Trigonal BaMg2F6 from first principles

This crystal was derived from BaCa2F6 (P-3m1; itself made from CaF2 by substitution) by rearranging the Ca and Ba atoms into a pattern of space group P3m1, then replacing Ca by Mg.

Method
VASP relaxed the cell in PBEsol, with PBE PAW potentials (F, Mg, Ba_sv), a 520 eV cutoff, Gaussian smearing of 0.02 eV. That geometry also served for the hybrid HSE06@PBE (GPAW).

Computing times, on virtual CPUs of a shared server
Method | k-points | One run
PBEsol (VASP) | 6×6×1 | not given
HSE06@PBE (GPAW) | 3×3×1 | 78 s on 4 CPUs
One run is the wall time to compute the 18-atom cell from scratch, at fixed geometry with those k-points, plus any analysis of its bands, orbitals and charges, which differs between methods.

A machine-learned potential finds that this structure, once disturbed, distorts and gains at least 160 meV per atom. The HSE06@PBE k-mesh misses a band edge, which was reached by a step of 0.09 eV along the PBEsol bands.

Properties
Method | Band gap (eV) | Formation energy (eV/atom) | Volume per atom (Å³) | Harmonic-mean electron mass (m_e)
PBEsol | 5.67 | −3.458 | 13.25 | 0.484
HSE06@PBE | 7.96 | n/a | n/a | n/a

In PBEsol the gap is indirect; the valence edge is mainly F p; the conduction edge is mainly F s and Mg s. GLLB-SC in the program GPAW has no result, as it didn't converge within the allowed steps.

Stability
At 0 K, the machine-learned potential PET-MAD-S 1.6+D3(BJ) finds it unstable, with imaginary vibration at the zone centre (down to 143i cm⁻¹).

Structure
data_BaMg2F6
_symmetry_space_group_name_H-M 'P-3m1'
_symmetry_Int_Tables_number 164
_cell_length_a 3.925
_cell_length_b 3.925
_cell_length_c 17.878
_cell_angle_alpha 90
_cell_angle_beta 90
_cell_angle_gamma 120
loop_
_atom_site_label
_atom_site_fract_x
_atom_site_fract_y
_atom_site_fract_z
F1 0 0 0.102
F2 0 0 0.3224
F3 0.6667 0.3333 0.2425
F4 0.3333 0.6667 0.179
F5 0.6667 0.3333 0.0382
F6 0.3333 0.6667 0.4527
Mg1 0 0 0.2103
Mg2 0.3333 0.6667 0.0703
Ba1 0.6667 0.3333 0.3888